Computed properties of Sc2AlGaN4 (P3m1)

Sc2AlGaN4 was derived from InAlN2 (P3m1; itself made from InN by substitution) by replacing In by Sc, then making a 1 + 1 superlattice of Al and Ga (0001) planes.

The geometry is from PBEsol (VASP, 520 eV cutoff) under symmetry constraints. Single-point runs followed with G0W0@PBE (VASP). Values from the machine-learned potential PET-OMAD-S follow a separate relaxation.

Computing times, on virtual CPUs of a shared server
Method | k-points | One run
PBEsol (VASP) | 8×8×2 | not given
MS2 (GPAW) | 8×8×2 | 5.6 min on 2 CPUs
B3PW91 (PySCF) | 5×5×1 | not given
G0W0@PBE (VASP) | 4×4×1 | not given
PET-OMAD-S | n/a | under 1 s on 1 CPU
One run is the wall time to compute the 8-atom cell from scratch, at fixed geometry with those k-points, plus any analysis of its bands, orbitals and charges, which differs between methods.

The G0W0@PBE gap is rough, as its k-mesh is coarse.

{"space_group": "P3m1 (No. 156)", "abc_angstrom": [3.342, 3.342, 10.36], "angles": [90, 90, 120], "sites": [["N", "1a", 0, 0, 0.448], ["N", "1a", 0, 0, 0.9539], ["N", "1c", 0.6667, 0.3333, 0.1813], ["N", "1c", 0.6667, 0.3333, 0.6883], ["Ga", "1c", 0.6667, 0.3333, 0.5001], ["Al", "1c", 0.6667, 0.3333, 0.0001], ["Sc", "1a", 0, 0, 0.2409], ["Sc", "1a", 0, 0, 0.7474]]}

Property | PBEsol | G0W0@PBE | PET-OMAD-S
Band gap (eV) | 2.56 | 3.57 | n/a
Formation energy (eV/atom) | −1.337 | n/a | −1.338
Volume per atom (Å³) | 12.53 | n/a | 12.51
Bulk modulus (GPa) | 161 | n/a | 158
Shear modulus (GPa) | 60 | n/a | 62

In PBEsol the gap is indirect; the valence edge is mainly N p; the conduction edge is mainly N s and Ga s.

At 0 K, PBEsol finds no imaginary vibration at the zone centre.